Monoclinic AgVO2F2 from first principles

The starting structure is that of NaVO2F2 (P21), with Na replaced by Ag.

Method
VASP relaxed the atoms and the lattice in PBE+U, with PBE PAW potentials (O, F, V_pv, Ag), a 520 eV cutoff, Gaussian smearing of 0.05 eV, U = 3.25 eV on V d and 4×6×4 k-points along the computed cell's own vectors. r2SCAN was run once at that geometry, with no U, from the same starting spins. The spins are collinear and spin–orbit coupling is left out, so no moment has an orbital part. An atom's moment is the part within a sphere round it, so the atoms' moments needn't add up to the cell's.

Computing times, on virtual CPUs of a shared Intel Xeon server
Method | k-points | Work | Runs | Total CPU time
PBE+U (VASP) | 4×6×4 | 1 cell of 12 atoms, relaxed | 7 | 6.3 h
r2SCAN (VASP) | 4×6×4 | 1 cell of 12 atoms, fixed geometry | 1 | 76 min
A total includes any relaxation, mostly from another method's geometry, and further runs for band edges, spin states, other properties or references, whose cells and meshes can differ.

The PBE+U formation energy is against the pure elements, each relaxed by the same method but with no U on V. It includes the fitted corrections of Wang et al. (2021) that the Materials Project uses: −0.687 eV for each O, −0.462 eV for each F and −1.700 eV for each V. In a test on known compounds, such values lay typically 0.05 eV per atom from measured enthalpies, and over 0.18 in one case of ten. It doesn't show whether the crystal is stable against other compounds.

Results
Property | Method and value
Net spin moment of the 12-atom cell | PBE+U gives 0.00 μB, r2SCAN gives 0.00 μB
Formation energy | PBE+U gives −2.106 eV/atom
Volume | PBE+U gives 14.03 Å³ per atom

In PBE+U the state given has no atom with a moment of 0.1 μB or more, and a gap at the computed k-points. Its spins started with sizes of 3 μB on V. The crystal was first relaxed from a start with parallel spins, and two other patterns of signs were then tried at that geometry. Both ended with much the same moments as the first. An order that wasn't tried may lie lower. The relaxation kept the symmetry of the atoms and their starting spins. Any distortions of under 0.02 Å were then averaged out. The crystal started in the space group P21 and ended in P21/m.

Structure
The crystal is monoclinic, P21/m (No. 11), with a = 6.892 Å, b = 3.596 Å, c = 7.245 Å, β = 110.3°. These and the sites are of the conventional cell, and the computed one has 12 atoms.

Element | Site | Position | Spin moment in PBE+U (μB) | Spin moment in r2SCAN (μB)
O | 2e | 0.2941, 1/4, 0.4309 | 0.00 | 0.00
O | 2e | 0.0925, 3/4, 0.1302 | 0.00 | 0.00
F | 2e | 0.3589, 1/4, 0.0926 | 0.00 | 0.00
F | 2e | 0.8883, 1/4, 0.2573 | 0.00 | 0.00
V | 2e | 0.1359, 1/4, 0.2016 | 0.00 | 0.00
Ag | 2e | 0.3620, 1/4, 0.7517 | 0.00 | 0.00